Relaxed structures from a DFT study of interstitial F in SnO (P4/nmm)

They can include metastable forms and reference structures, such as a clean host or a free molecule. Learned potentials proposed many of the starting structures, and made any amorphous part.

A periodic cell (FO24Sn24, charge -1), relaxed in r2SCAN+rVV10:
49
Lattice="7.5891 -3.7946 4.7668 3.7946 7.5891 -4.7668 -3.7946 7.5891 4.7668" pbc="T T T"
Sn 2.85 2.852 -1.194
Sn 2.836 6.7 -1.222
Sn 6.648 6.711 -1.123
Sn 2.894 10.423 -1.077
O 0.865 2.844 -0.181
O 4.852 2.85 -0.179
O 2.845 4.841 -0.171
O 6.678 4.774 -0.084
O 0.918 6.664 -0.053
O 4.738 6.672 -0.055
O 2.836 8.511 0.036
O 0.965 10.434 0.021
O 2.843 12.339 0.024
O 6.655 8.496 0.213
O 4.686 10.424 0.222
Sn 4.714 4.7 1.047
Sn 0.997 1.005 1.056
Sn 4.707 1.005 1.06
Sn 1.002 4.7 1.061
Sn 8.526 4.748 1.126
Sn 0.938 12.354 1.145
Sn 0.942 8.512 1.159
F 2.874 2.852 1.27
Sn 4.71 8.464 1.251
Sn 6.574 -0.937 3.543
Sn 2.904 10.429 3.532
Sn 6.587 2.851 3.638
Sn -0.936 6.579 3.557
Sn 6.65 6.628 3.632
Sn 6.629 10.427 3.617
Sn 2.844 6.563 3.65
Sn 2.827 2.838 3.851
O -0.945 8.453 4.591
O 6.6 -2.852 4.71
O 6.619 0.943 4.726
O -2.862 6.619 4.71
O 0.938 6.608 4.742
O 2.872 8.498 4.689
O 4.759 -0.926 4.788
O 6.646 4.76 4.79
O 4.759 6.617 4.782
O 6.626 8.529 4.775
O 4.73 10.42 4.774
O 4.798 2.856 4.949
O 2.847 4.778 4.978
Sn 4.709 8.525 5.903
Sn 4.811 0.915 6.012
Sn 0.906 4.802 6.026
Sn 4.787 4.776 6.012

A periodic cell (FO24Sn24, charge +1), relaxed in r2SCAN+rVV10:
49
Lattice="7.5891 -3.7946 4.7668 3.7946 7.5891 -4.7668 -3.7946 7.5891 4.7668" pbc="T T T"
Sn 2.83 2.811 -1.199
Sn 2.832 6.588 -1.232
Sn 6.621 6.598 -1.206
Sn 2.791 10.399 -1.22
O 0.921 2.814 -0.069
O 4.747 2.814 -0.084
O 2.842 4.708 -0.065
O 6.634 4.715 -0.091
O 10.408 4.71 -0.07
O 0.941 6.605 -0.078
O 4.729 6.609 -0.052
O 2.829 8.505 -0.066
O 0.928 10.401 -0.057
O 2.815 12.306 -0.064
O 0.918 14.207 -0.055
O 6.62 8.515 0.024
O 4.709 10.408 -0.002
Sn 0.923 0.929 1.109
Sn 4.736 0.944 1.088
Sn 0.956 4.708 1.091
Sn 4.739 4.689 1.093
Sn 8.52 4.698 1.077
Sn 0.941 8.496 1.089
Sn 0.912 12.308 1.092
Sn 4.63 8.417 1.158
F 2.847 2.82 2.167
Sn 6.637 -0.989 3.543
Sn 6.664 2.811 3.523
Sn 6.631 6.611 3.543
Sn 2.828 10.405 3.528
Sn -0.987 6.637 3.555
Sn 2.824 6.628 3.555
Sn 6.626 10.409 3.552
Sn 2.827 2.826 4.127
O 4.725 -0.968 4.718
O 6.635 0.921 4.69
O 6.641 4.707 4.703
O 0.924 6.617 4.701
O 4.734 6.605 4.712
O -0.969 8.508 4.719
O 2.84 8.505 4.671
O 6.622 8.51 4.696
O 4.728 10.404 4.687
O 4.738 2.828 4.758
O 2.823 4.723 4.791
Sn 4.723 8.526 5.843
Sn 4.845 0.837 5.923
Sn 0.822 4.815 5.922
Sn 4.842 4.808 5.931

A periodic cell (FO24Sn24, charge -1), relaxed in r2SCAN+rVV10:
49
Lattice="7.5891 -3.7946 4.7668 3.7946 7.5891 -4.7668 -3.7946 7.5891 4.7668" pbc="T T T"
Sn 6.683 6.645 -1.219
Sn 2.864 6.664 -1.194
Sn 2.851 10.435 -1.166
Sn 2.867 2.854 -1.143
O 6.689 4.72 -0.114
O 4.762 6.644 -0.101
O 0.985 2.85 0.028
O 4.759 2.85 -0.049
O 2.857 4.758 -0.039
O 1.021 6.702 0.004
O 2.898 8.55 -0.037
O 0.984 10.426 0.045
O 0.994 14.18 0
Sn 0.949 0.931 1.13
Sn 4.77 0.985 1.147
Sn 0.976 4.782 1.126
Sn 4.815 4.787 1.097
Sn 8.579 4.833 1.065
Sn 4.839 8.522 1.084
Sn 1.055 8.532 1.217
Sn 0.996 12.323 1.19
F 6.96 6.749 1.476
Sn 6.761 -0.941 3.52
Sn 2.871 2.891 3.542
Sn 6.679 2.937 3.648
Sn -0.9 6.622 3.622
Sn 2.897 10.419 3.575
Sn 6.661 10.363 3.631
Sn 2.938 6.637 3.731
Sn 6.499 6.576 3.859
O 4.9 -0.927 4.544
O 2.884 1.012 4.597
O 6.73 -2.871 4.665
O 6.744 1.001 4.661
O 0.97 2.858 4.718
O 4.753 2.869 4.684
O 4.77 10.447 4.744
O -0.903 4.736 4.776
O 2.86 4.696 4.796
O 1.011 6.645 4.805
O -0.925 8.53 4.772
O 2.882 8.587 4.796
O 6.633 8.549 4.926
O 6.657 4.67 5.046
O 4.638 6.622 5.134
Sn 4.76 0.898 5.816
Sn 0.978 4.705 5.92
Sn 4.723 8.636 6.04
Sn 4.702 4.621 6.055

A periodic cell (FO24Sn24, charge -1), relaxed in r2SCAN+rVV10:
49
Lattice="7.5891 -3.7946 4.7668 3.7946 7.5891 -4.7668 -3.7946 7.5891 4.7668" pbc="T T T"
Sn 2.959 6.619 -1.227
Sn 2.853 2.743 -1.135
Sn 6.633 6.631 -1.14
Sn 2.851 10.499 -1.13
O 1.097 6.62 -0.2
O 2.937 4.677 -0.096
O 2.939 8.563 -0.095
O 0.942 10.41 -0.064
O 4.783 2.749 0.004
O 0.952 2.833 -0.042
O 6.647 4.705 -0.003
O 8.512 6.631 -0.037
O 8.583 2.822 0.051
O 4.774 6.621 0.056
O 2.8 0.953 0.201
O 2.802 12.267 0.232
O 0.771 14.21 0.435
Sn 4.738 4.687 1.133
Sn 0.972 4.794 1.088
Sn 0.972 8.46 1.079
Sn 4.754 8.56 1.137
Sn 4.769 0.905 1.188
Sn 8.533 4.756 1.156
Sn 0.888 1.052 1.301
Sn 0.88 12.184 1.3
F -0.518 6.644 1.594
Sn 6.664 -0.977 3.578
Sn 6.67 2.82 3.56
Sn 2.845 2.857 3.586
Sn 2.827 6.614 3.593
Sn 6.656 6.635 3.56
Sn 2.881 10.382 3.625
Sn 6.708 10.417 3.743
Sn -1.189 6.602 3.86
O 6.679 4.744 4.645
O 6.665 0.903 4.678
O 2.831 0.959 4.736
O 4.758 2.836 4.7
O 2.872 4.746 4.749
O 4.761 6.62 4.72
O 6.638 -2.796 4.806
O 0.979 2.899 4.767
O 0.921 6.618 4.752
O 2.885 8.486 4.78
O 6.649 8.461 4.79
Sn 4.786 0.968 5.881
Sn 4.813 4.72 5.871
Sn 4.761 8.471 5.922
Sn 0.994 4.738 5.957

A periodic cell (FO50Sn50, charge -1), relaxed in r2SCAN+rVV10:
101
Lattice="0 -11.3837 4.7668 -7.5891 3.7946 9.5336 -11.3837 3.7946 -4.7668" pbc="T T T"
Sn -12.351 -0.919 -1.15
Sn -8.529 -0.857 -1.208
Sn -12.32 2.849 -1.109
Sn -8.527 2.899 -1.054
O -10.531 -4.725 -0.157
O -8.532 -2.723 -0.154
O -10.437 -0.902 -0.05
O -12.354 -2.813 -0.041
O -4.719 -2.818 -0.044
O -6.624 -0.9 -0.045
O -2.833 -0.939 -0.003
O -12.343 0.954 0.049
O -8.524 0.979 0.046
O -4.71 0.957 0.029
O -14.225 2.844 0.039
O -10.444 2.836 0.064
Sn -10.387 -6.583 1.072
Sn -6.678 -6.581 1.082
Sn -10.379 -2.874 1.075
Sn -6.682 -2.873 1.081
Sn -2.868 -2.826 1.152
Sn -10.429 0.918 1.178
Sn -6.611 0.924 1.176
Sn -2.802 0.947 1.156
Sn -14.221 0.957 1.202
Sn -14.218 4.732 1.206
F -8.534 -4.721 1.276
Sn -1.008 -8.521 3.556
Sn -12.328 2.839 3.646
Sn -8.523 2.826 3.643
Sn -4.736 -8.524 3.654
Sn -12.278 -4.75 3.707
Sn -4.784 -4.733 3.71
Sn -12.32 -0.953 3.662
Sn -8.527 -0.994 3.699
Sn -4.741 -0.953 3.66
Sn -16.117 2.86 3.654
Sn -8.52 -4.761 3.867
O -0.962 -10.433 4.71
O -18.028 6.625 4.717
O -6.601 -8.54 4.825
O -2.833 -8.527 4.799
O -12.32 -6.661 4.834
O -4.722 -6.649 4.83
O -14.2 -4.749 4.817
O -2.863 -4.721 4.804
O -12.325 -2.832 4.832
O -4.744 -2.823 4.841
O -14.229 -0.942 4.809
O -10.438 -0.948 4.825
O -6.621 -0.946 4.829
O -8.526 0.934 4.802
O -4.727 0.946 4.823
O -16.123 0.963 4.803
O -12.332 0.952 4.812
O -10.421 2.836 4.784
O -6.625 2.836 4.795
O -14.222 2.859 4.804
O -12.31 4.734 4.789
O -16.119 4.751 4.807
O -8.519 -6.7 5.02
O -10.467 -4.756 4.987
O -6.58 -4.747 5.012
O -8.523 -2.805 4.986
Sn -2.802 -6.631 5.941
Sn -18.031 4.786 5.932
Sn -14.211 4.782 5.936
Sn -14.226 -2.844 5.965
Sn -14.227 0.965 5.962
Sn -10.428 0.958 5.959
Sn -6.632 0.953 5.965
Sn -10.465 -6.689 6.066
Sn -6.573 -6.689 6.067
Sn -10.459 -2.814 6.052
Sn -6.598 -2.804 6.063
Sn -16.115 -4.797 8.333
Sn -12.272 -0.931 8.327
Sn -4.712 -8.553 8.423
Sn -12.311 -4.75 8.385
Sn -8.529 -4.742 8.43
Sn -4.732 -4.739 8.424
Sn -16.121 -0.933 8.389
Sn -8.531 -0.937 8.413
Sn -8.536 2.845 8.367
Sn -12.319 2.87 8.374
O -16.118 -2.937 9.388
O -14.124 -0.934 9.388
O -14.205 -4.761 9.488
O -12.302 -2.847 9.488
O -10.429 -0.934 9.55
O -8.52 -6.648 9.563
O -4.729 -6.649 9.569
O -10.418 -4.75 9.566
O -6.632 -4.738 9.576
O -8.537 -2.84 9.569
O -6.64 -0.93 9.563
O -8.549 0.956 9.55
Sn -10.426 -6.648 10.714
Sn -6.629 -6.647 10.718
Sn -10.462 -2.832 10.698
Sn -6.64 -2.825 10.721

A periodic cell (FO50Sn50, charge +1), relaxed in r2SCAN+rVV10:
101
Lattice="0 -11.3837 4.7668 -7.5891 3.7946 9.5336 -11.3837 3.7946 -4.7668" pbc="T T T"
Sn -12.32 -0.95 -1.171
Sn -8.532 -0.968 -1.167
Sn -12.346 2.836 -1.166
Sn -8.533 2.809 -1.168
O -10.445 -4.744 0.001
O -12.33 -2.841 -0.019
O -8.536 -2.839 0.006
O -4.741 -2.842 -0.015
O -10.431 -0.95 -0.016
O -6.636 -0.949 -0.017
O -2.844 -0.948 0.002
O -12.326 0.949 -0.001
O -8.534 0.942 -0.015
O -4.738 0.947 0.007
O -14.231 2.85 0.003
O -10.433 2.837 0.003
Sn -2.85 -2.845 1.145
Sn -10.43 0.921 1.143
Sn -6.637 0.921 1.145
Sn -2.834 0.948 1.147
Sn -10.44 -6.646 1.151
Sn -6.636 -6.647 1.155
Sn -10.437 -2.845 1.153
Sn -6.635 -2.842 1.155
Sn -14.207 0.95 1.151
Sn -14.252 4.746 1.158
F -8.536 -4.742 2.244
Sn -4.72 -8.556 3.602
Sn -0.939 -8.541 3.603
Sn -12.365 -4.742 3.603
Sn -4.706 -4.742 3.601
Sn -12.354 -0.926 3.602
Sn -8.539 -0.912 3.6
Sn -4.728 -0.932 3.598
Sn -16.125 2.861 3.628
Sn -12.343 2.853 3.627
Sn -8.54 2.864 3.612
Sn -8.539 -4.74 4.21
O -8.539 0.962 4.749
O -0.951 -10.438 4.753
O -6.636 -8.548 4.771
O -2.838 -8.538 4.766
O -8.537 -6.654 4.837
O -12.341 -6.638 4.775
O -4.73 -6.641 4.772
O -14.238 -4.741 4.757
O -10.453 -4.74 4.835
O -6.624 -4.741 4.834
O -2.839 -4.741 4.757
O -12.346 -2.839 4.767
O -8.541 -2.826 4.837
O -4.734 -2.842 4.768
O -14.237 -0.939 4.768
O -10.439 -0.934 4.766
O -6.641 -0.937 4.766
O -16.128 0.961 4.773
O -12.337 0.962 4.768
O -4.749 0.957 4.762
O -14.233 2.857 4.773
O -10.434 2.857 4.76
O -6.642 2.856 4.759
O -12.333 4.747 4.772
O -16.128 4.752 4.765
O -18.027 6.64 4.752
Sn -2.814 -6.641 5.91
Sn -14.256 -2.838 5.921
Sn -14.235 0.956 5.931
Sn -10.438 0.978 5.919
Sn -6.645 0.977 5.918
Sn -18.024 4.756 5.916
Sn -14.231 4.759 5.919
Sn -10.54 -6.748 5.989
Sn -6.531 -6.747 5.985
Sn -10.547 -2.732 5.986
Sn -6.532 -2.734 5.984
Sn -4.746 -8.535 8.379
Sn -16.129 -4.732 8.371
Sn -12.334 -4.742 8.38
Sn -8.538 -4.733 8.391
Sn -4.745 -4.726 8.388
Sn -16.128 -0.949 8.4
Sn -12.344 -0.94 8.384
Sn -8.54 -0.939 8.387
Sn -12.325 2.848 8.373
Sn -8.539 2.847 8.374
O -8.537 -6.627 9.528
O -4.746 -6.634 9.524
O -14.226 -4.743 9.514
O -10.432 -4.739 9.53
O -6.642 -4.732 9.528
O -16.126 -2.854 9.537
O -12.33 -2.846 9.52
O -8.542 -2.841 9.531
O -14.217 -0.948 9.54
O -10.439 -0.944 9.527
O -6.642 -0.938 9.537
O -8.541 0.949 9.535
Sn -10.434 -6.631 10.692
Sn -6.641 -6.63 10.686
Sn -10.442 -2.84 10.681
Sn -6.643 -2.835 10.693

A periodic cell (FO24Sn24, charge -1), relaxed in r2SCAN+rVV10:
49
Lattice="7.5891 -3.7946 4.7668 3.7946 7.5891 -4.7668 -3.7946 7.5891 4.7668" pbc="T T T"
Sn 2.805 2.78 -1.114
Sn 6.567 6.521 -1.108
Sn 2.85 6.629 -1.127
Sn 2.848 10.441 -1.149
O 2.81 4.713 -0.024
O 10.396 4.703 0.036
O 0.924 6.627 -0.031
O 8.475 6.583 0.023
O 6.593 8.477 -0.027
O 2.848 8.564 0.01
O 0.931 10.405 -0.023
O 0.869 14.169 0.042
O 4.616 2.737 0.122
O 8.503 2.738 0.142
O 0.923 2.819 0.053
O 4.675 6.616 0.095
O 6.502 4.649 0.156
Sn 4.675 0.8 1.106
Sn 0.92 4.725 1.141
Sn 0.914 8.526 1.142
Sn 0.898 0.889 1.18
Sn 4.641 4.684 1.228
Sn 8.491 4.694 1.185
Sn 4.746 8.57 1.162
Sn 0.945 12.296 1.17
F 4.296 11.948 3.044
Sn 2.842 2.746 3.492
Sn -1.089 6.624 3.529
Sn 2.917 6.769 3.459
Sn 6.592 -1.006 3.631
Sn 6.601 2.789 3.607
Sn 6.619 6.639 3.606
Sn 2.802 10.381 3.691
Sn 6.546 10.387 3.653
O 2.966 4.768 4.353
O 0.915 6.756 4.368
O 4.677 2.765 4.727
O 0.995 2.878 4.721
O 6.575 4.702 4.722
O 4.749 6.666 4.742
O -1.072 8.439 4.75
O 6.608 0.925 4.806
O -0.947 4.759 4.764
O 6.631 8.478 4.808
O 2.845 8.454 4.913
Sn 1.127 4.898 5.674
Sn 4.646 4.724 5.791
Sn 4.673 0.903 5.914
Sn 4.735 8.46 6.007

A periodic cell (FO24Sn24, charge +1), relaxed in HSE06:
49
Lattice="7.5891 -3.7946 4.7668 3.7946 7.5891 -4.7668 -3.7946 7.5891 4.7668" pbc="T T T"
Sn 2.831 2.814 -1.174
Sn 2.832 6.589 -1.226
Sn 6.619 6.588 -1.2
Sn 2.794 10.402 -1.202
O 0.922 2.818 -0.064
O 4.752 2.812 -0.076
O 2.846 4.714 -0.059
O 6.64 4.709 -0.092
O 10.402 4.71 -0.073
O 0.949 6.612 -0.077
O 4.73 6.608 -0.055
O 2.826 8.508 -0.069
O 0.929 10.406 -0.059
O 2.811 12.31 -0.065
O 0.92 14.205 -0.064
O 8.515 6.613 -0.05
O 6.615 8.51 0.014
O 4.715 10.409 -0.005
Sn 0.921 0.924 1.083
Sn 4.743 0.94 1.086
Sn 0.952 4.715 1.075
Sn 4.747 4.691 1.083
Sn 8.524 4.693 1.071
Sn 4.624 8.414 1.135
Sn 0.939 8.502 1.073
Sn 0.908 12.314 1.076
F 2.843 2.819 2.211
Sn 6.672 2.816 3.546
Sn 2.828 10.4 3.538
Sn 6.639 -0.99 3.562
Sn -0.985 6.641 3.567
Sn 2.822 6.626 3.561
Sn 6.63 6.615 3.562
Sn 6.626 10.411 3.569
Sn 2.826 2.819 4.148
O 6.631 0.922 4.687
O 6.638 4.713 4.706
O 0.927 6.617 4.699
O 4.73 6.607 4.712
O -0.961 8.508 4.723
O 2.845 8.5 4.672
O 6.619 8.512 4.695
O 4.726 10.401 4.69
O 4.734 2.825 4.75
O 2.819 4.716 4.78
Sn 4.727 8.525 5.838
Sn 4.843 0.832 5.895
Sn 0.816 4.818 5.901
Sn 4.839 4.808 5.908

A periodic cell (FO24Sn24, charge -1), relaxed in HSE06:
49
Lattice="7.5891 -3.7946 4.7668 3.7946 7.5891 -4.7668 -3.7946 7.5891 4.7668" pbc="T T T"
Sn 2.842 6.712 -1.208
Sn 2.85 2.848 -1.146
Sn 6.648 6.704 -1.11
Sn 2.883 10.425 -1.067
O 0.851 2.842 -0.177
O 4.87 2.852 -0.173
O 2.847 4.857 -0.17
O 10.39 4.73 -0.057
O 6.683 4.774 -0.085
O 0.921 6.667 -0.05
O 4.744 6.677 -0.054
O 8.528 2.826 0.012
O 2.834 8.519 0.037
O 0.96 10.434 0.023
O 2.839 12.335 0.024
O 6.658 8.503 0.199
O 4.69 10.421 0.199
Sn 0.994 1.002 1.044
Sn 1.003 4.698 1.049
Sn 4.714 4.701 1.037
Sn 4.704 1.006 1.051
Sn 8.526 4.747 1.111
Sn 0.946 8.512 1.147
Sn 0.938 12.355 1.132
Sn 4.714 8.471 1.231
F 2.871 2.856 1.253
Sn 2.915 10.428 3.544
Sn 6.567 -0.938 3.562
Sn -0.933 6.573 3.569
Sn 6.644 6.626 3.646
Sn 6.629 10.424 3.63
Sn 6.596 2.853 3.659
Sn 2.841 6.57 3.666
Sn 2.829 2.838 3.846
O -0.946 8.438 4.598
O 6.618 0.946 4.725
O -2.864 6.613 4.708
O 0.939 6.605 4.746
O 2.874 8.497 4.694
O 4.756 -0.926 4.793
O 6.645 4.762 4.797
O 4.757 6.614 4.787
O 6.624 8.527 4.778
O 4.793 2.861 4.942
O 2.849 4.771 4.967
Sn 4.708 8.524 5.892
Sn 4.811 0.919 5.992
Sn 0.907 4.795 6.003
Sn 4.784 4.775 6.005

A periodic cell (FO24Sn24, net moment 1 μB), relaxed in HSE06:
49
Lattice="7.5891 -3.7946 4.7668 3.7946 7.5891 -4.7668 -3.7946 7.5891 4.7668" pbc="T T T"
Sn 2.857 2.838 -1.194
Sn 2.843 6.639 -1.2
Sn 6.638 6.668 -1.164
Sn 2.837 10.43 -1.105
O 4.821 2.838 -0.137
O 0.945 2.85 -0.069
O 2.868 4.758 -0.099
O 6.682 4.765 -0.108
O 0.951 6.631 -0.053
O 4.737 6.651 -0.067
O 2.831 8.51 -0.009
O 0.945 10.422 0
O 6.607 8.528 0.107
O 4.654 10.434 0.191
Sn 0.969 0.986 1.111
Sn 4.757 0.981 1.071
Sn 0.995 4.726 1.091
Sn 4.757 4.706 1.065
Sn 8.525 4.756 1.101
Sn 0.941 8.503 1.115
Sn 0.92 12.346 1.119
Sn 4.666 8.442 1.196
F 3.097 2.9 1.788
Sn 2.894 10.431 3.55
Sn 6.638 -0.945 3.591
Sn 6.652 2.83 3.572
Sn -0.968 6.641 3.592
Sn 2.839 6.611 3.589
Sn 6.646 6.625 3.602
Sn 6.634 10.448 3.622
Sn 2.728 2.821 3.925
O 6.621 -2.826 4.744
O 4.743 -0.909 4.747
O 6.645 0.957 4.73
O 4.701 2.837 4.72
O 6.645 4.71 4.737
O 0.944 6.63 4.705
O 4.748 6.594 4.74
O -2.873 6.654 4.749
O -0.942 8.518 4.7
O 2.892 8.507 4.667
O 6.629 8.529 4.738
O 2.811 4.728 4.827
O -0.975 4.769 4.767
O 4.746 10.435 4.764
Sn 4.795 0.928 5.912
Sn 4.776 4.749 5.896
Sn 4.729 8.526 5.863
Sn 0.873 4.83 5.959

A periodic cell (FO24Sn24, charge +1), relaxed in DD-RSH-CAM:
49
Lattice="7.5891 -3.7946 4.7668 3.7946 7.5891 -4.7668 -3.7946 7.5891 4.7668" pbc="T T T"
Sn 2.83 2.81 -1.163
Sn 2.827 6.584 -1.199
Sn 6.622 6.586 -1.178
Sn 2.791 10.402 -1.191
O 0.923 2.813 -0.059
O 4.746 2.813 -0.073
O 2.839 4.706 -0.058
O 6.638 4.713 -0.085
O 10.406 4.709 -0.072
O 0.941 6.611 -0.074
O 4.728 6.61 -0.057
O 2.825 8.509 -0.068
O 0.929 10.405 -0.058
O 2.813 12.309 -0.063
O 0.918 14.206 -0.061
O 6.617 8.515 0.004
O 4.714 10.408 -0.017
Sn 8.525 4.698 1.049
Sn 0.92 0.92 1.08
Sn 4.739 0.939 1.06
Sn 0.95 4.713 1.064
Sn 4.743 4.694 1.062
Sn 4.628 8.416 1.111
Sn 0.94 8.503 1.063
Sn 0.911 12.312 1.061
F 2.842 2.82 2.24
Sn 6.643 -0.995 3.573
Sn 6.669 2.813 3.556
Sn -0.989 6.641 3.583
Sn 2.824 6.634 3.586
Sn 6.634 6.619 3.571
Sn 2.83 10.402 3.568
Sn 6.625 10.411 3.576
Sn 2.827 2.822 4.162
O 4.728 -0.972 4.716
O 6.631 0.919 4.688
O 4.733 2.825 4.744
O 6.64 4.713 4.705
O 0.924 6.615 4.699
O 4.739 6.607 4.712
O -0.969 8.508 4.725
O 2.845 8.504 4.679
O 6.623 8.513 4.695
O 4.732 10.404 4.693
O 2.821 4.717 4.769
Sn 4.729 8.527 5.815
Sn 4.839 0.835 5.878
Sn 0.824 4.812 5.877
Sn 4.836 4.806 5.885

A periodic cell (FO24Sn24, charge -1), relaxed in DD-RSH-CAM:
49
Lattice="7.5891 -3.7946 4.7668 3.7946 7.5891 -4.7668 -3.7946 7.5891 4.7668" pbc="T T T"
Sn 2.838 6.709 -1.177
Sn 2.847 2.846 -1.083
Sn 6.657 6.699 -1.103
Sn 2.872 10.423 -1.054
O 0.829 2.84 -0.152
O 4.887 2.851 -0.142
O 10.383 4.721 -0.059
O 6.689 4.783 -0.082
O 2.846 4.876 -0.141
O 4.757 6.685 -0.057
O 0.918 14.193 -0.053
O 8.526 2.822 0.019
O 0.912 6.676 -0.04
O 2.834 8.522 0.041
O 0.957 10.436 0.022
O 2.835 12.329 0.028
O 6.663 8.516 0.164
O 4.702 10.421 0.161
Sn 0.977 0.988 1.034
Sn 4.71 0.988 1.041
Sn 0.99 4.707 1.038
Sn 4.722 4.712 1.031
Sn 8.53 4.75 1.097
Sn 0.942 8.519 1.134
Sn 0.933 12.35 1.121
F 2.863 2.855 1.165
Sn 4.73 8.485 1.2
Sn 6.57 -0.938 3.587
Sn -0.939 6.57 3.597
Sn 2.913 10.426 3.577
Sn 6.623 10.417 3.644
Sn 6.601 2.861 3.674
Sn 2.85 6.576 3.676
Sn 6.643 6.627 3.665
Sn 2.845 2.846 3.833
O -0.951 8.415 4.625
O 6.611 0.957 4.723
O 0.949 6.594 4.739
O 2.881 8.486 4.702
O 4.759 -0.922 4.793
O 6.642 4.768 4.801
O 4.76 6.613 4.79
O 6.622 8.522 4.781
O 4.793 2.868 4.926
O 2.854 4.767 4.944
Sn 4.713 8.521 5.882
Sn 4.801 0.932 5.963
Sn 0.919 4.782 5.973
Sn 4.778 4.772 5.983

A periodic cell (FO24Sn24, net moment 1 μB), relaxed in DD-RSH-CAM:
49
Lattice="7.5891 -3.7946 4.7668 3.7946 7.5891 -4.7668 -3.7946 7.5891 4.7668" pbc="T T T"
Sn 2.853 2.839 -1.155
Sn 2.846 6.629 -1.181
Sn 6.63 6.663 -1.15
Sn 2.846 10.429 -1.091
O 4.82 2.839 -0.118
O 2.871 4.75 -0.073
O 6.686 4.762 -0.111
O 0.953 6.625 -0.058
O 4.732 6.644 -0.066
O 0.948 2.852 -0.048
O 2.828 8.504 -0.017
O 0.95 10.421 -0.005
O 6.6 8.529 0.094
O 4.642 10.434 0.206
Sn 0.96 0.98 1.105
Sn 4.766 0.978 1.062
Sn 0.981 4.733 1.081
Sn 4.766 4.71 1.058
Sn 8.524 4.756 1.079
Sn 0.942 8.503 1.091
Sn 0.923 12.346 1.099
Sn 4.658 8.437 1.176
F 3.179 2.913 1.902
Sn 6.641 -0.946 3.605
Sn 6.651 2.827 3.583
Sn 2.832 6.615 3.602
Sn 6.648 6.622 3.607
Sn -0.968 6.655 3.609
Sn 2.887 10.431 3.566
Sn 6.635 10.45 3.63
Sn 2.711 2.82 3.921
O 6.621 -2.827 4.742
O 4.742 -0.908 4.738
O 6.645 0.96 4.729
O 4.679 2.836 4.687
O 6.647 4.705 4.729
O 0.941 6.639 4.706
O 4.752 6.591 4.726
O -2.875 6.658 4.746
O -0.942 8.529 4.724
O 2.893 8.509 4.663
O 6.632 8.527 4.728
O 2.805 4.723 4.807
O -0.978 4.778 4.759
O 4.748 10.433 4.754
Sn 4.732 8.522 5.837
Sn 4.789 0.93 5.88
Sn 4.773 4.748 5.861
Sn 0.868 4.834 5.936
